Relaxed structures: Ba2GaSbO6

In Ba2GaSbO6, every Ba atom was replaced by Ca, Sr or Pb. Each began in the structure of Ba2GaSbO6, and the atoms and the lattice relaxed within its symmetry.

Sr2GaSbO6 (P4/mmm), held on the lattice of Ba2GaSbO6, relaxed in PBE:
{"group": "P4/mmm", "cell": {"a": 4.059, "c": 8.352}, "sites": [["Ga", "1c", 0.5, 0.5, 0], ["O", "2e", 0, 0.5, 0.5], ["O", "2f", 0, 0.5, 0], ["O", "2h", 0.5, 0.5, 0.2616], ["Sb", "1d", 0.5, 0.5, 0.5], ["Sr", "2g", 0, 0, 0.2201]]}
